Relaxed structures: Ti5In2

One point defect at a time was put into Ti5In2: Ti vacancy (site 2 of 3); H interstitial. The perfect cell has 28 atoms. Its lattice was held, and the atoms relaxed.

A neutral Ti vacancy (site 2 of 3) in Ti5In2 (C2/m), 28-atom cell, relaxed in r2SCAN:
27
Lattice="-0.7294 3.901 6.6352 -0.7294 -3.901 6.6352 9.8278 0 0.0241" pbc="T T T"
Ti 6.976 0 0.959
In 4.001 0 1.913
Ti 3.032 -2.003 3.841
Ti 7.904 0 3.822
Ti 3.032 2.003 3.841
In 0.223 -1.873 4.703
In 0.223 1.873 4.703
In 5.07 0 4.783
Ti 7.1 -1.931 5.716
Ti 7.1 1.931 5.716
Ti 2.178 0 5.84
Ti 4.143 -1.962 6.648
Ti 4.143 1.962 6.648
Ti -0.72 0 6.675
Ti 1.271 -2.024 7.604
Ti 6.192 0 7.58
Ti 1.271 2.024 7.604
In 8.195 -1.975 8.525
In 3.271 0 8.544
In 8.195 1.975 8.525
Ti 0.445 0 9.428
Ti 5.351 -1.961 9.465
Ti 5.351 1.961 9.465
Ti 7.229 0 10.488
In 4.396 0 11.424
Ti 1.395 0 12.306
Ti 8.31 0 13.184

A neutral Ti vacancy (site 2 of 3) in Ti5In2 (C2/m), 28-atom cell, relaxed in PBEsol:
27
Lattice="-0.7361 3.8784 6.5792 -0.7361 -3.8784 6.5792 9.6826 0 -0.002" pbc="T T T"
Ti 6.85 0 0.927
In 3.925 0 1.885
Ti 2.974 -1.981 3.799
Ti 7.761 0 3.786
Ti 2.974 1.981 3.799
In 0.206 -1.853 4.658
In 4.986 0 4.729
In 0.206 1.853 4.658
Ti 6.995 -1.925 5.66
Ti 6.995 1.925 5.66
Ti 2.149 0 5.761
Ti 4.069 -1.955 6.585
Ti -0.731 0 6.632
Ti 4.069 1.955 6.585
Ti 1.222 -2.001 7.516
Ti 6.087 0 7.503
Ti 1.222 2.001 7.516
In 8.055 -1.98 8.442
In 8.055 1.98 8.442
In 3.195 0 8.459
Ti 0.407 0 9.343
Ti 5.243 -1.95 9.363
Ti 5.243 1.95 9.363
Ti 7.099 0 10.377
In 4.301 0 11.309
Ti 1.348 0 12.186
Ti 8.167 0 13.043

A neutral H interstitial in Ti5In2 (C2/m), 28-atom cell, relaxed in r2SCAN:
29
Lattice="-0.7294 3.901 6.6352 -0.7294 -3.901 6.6352 9.8278 0 0.0241" pbc="T T T"
Ti 6.974 -0.067 1.041
In 4.029 -0.067 1.973
Ti 1.187 -0.067 2.899
Ti 3.041 -2.025 3.922
Ti 7.971 -0.067 3.928
Ti 3.041 1.891 3.922
In 5.081 -0.067 4.846
In 0.205 -2.018 4.852
In 0.205 1.884 4.852
Ti 7.092 -2.041 5.816
Ti 2.168 -0.067 5.8
Ti 7.092 1.907 5.816
H 7.472 -0.067 5.978
Ti 4.207 -2.013 6.741
Ti 4.207 1.879 6.741
Ti -0.707 3.834 6.723
Ti -0.66 -0.067 6.75
Ti 1.343 -2.016 7.665
Ti 6.247 -0.067 7.694
Ti 1.343 1.881 7.665
In 8.215 -2.02 8.627
In 3.308 -0.067 8.613
In 8.215 1.885 8.628
Ti 5.368 -2.02 9.548
Ti 0.459 -0.067 9.536
Ti 5.368 1.886 9.548
Ti 7.227 -0.067 10.575
In 4.385 -0.067 11.503
Ti 1.439 -0.067 12.437

A neutral H interstitial in Ti5In2 (C2/m), 28-atom cell, relaxed in PBEsol:
29
Lattice="-0.7361 3.8784 6.5792 -0.7361 -3.8784 6.5792 9.6826 0 -0.002" pbc="T T T"
Ti 6.854 -0.067 1.012
In 3.961 -0.067 1.948
Ti 1.162 -0.067 2.867
Ti 2.986 -2.013 3.884
Ti 7.845 -0.067 3.876
Ti 2.986 1.879 3.884
In 0.192 -2.006 4.807
In 4.999 -0.067 4.788
In 0.192 1.872 4.807
Ti 6.986 -2.034 5.749
Ti 2.135 -0.067 5.749
Ti 6.986 1.9 5.749
H 7.327 -0.067 5.895
Ti 4.127 -2.002 6.67
Ti -0.666 -0.067 6.694
Ti 4.127 1.868 6.67
Ti -0.711 3.812 6.669
Ti 1.292 -2.005 7.593
Ti 6.123 -0.067 7.608
Ti 1.292 1.871 7.593
In 8.068 -2.006 8.532
In 3.234 -0.067 8.532
In 8.068 1.872 8.532
Ti 5.264 -2.01 9.447
Ti 0.43 -0.067 9.45
Ti 5.264 1.876 9.447
Ti 7.094 -0.067 10.465
In 4.293 -0.067 11.387
Ti 1.397 -0.067 12.328
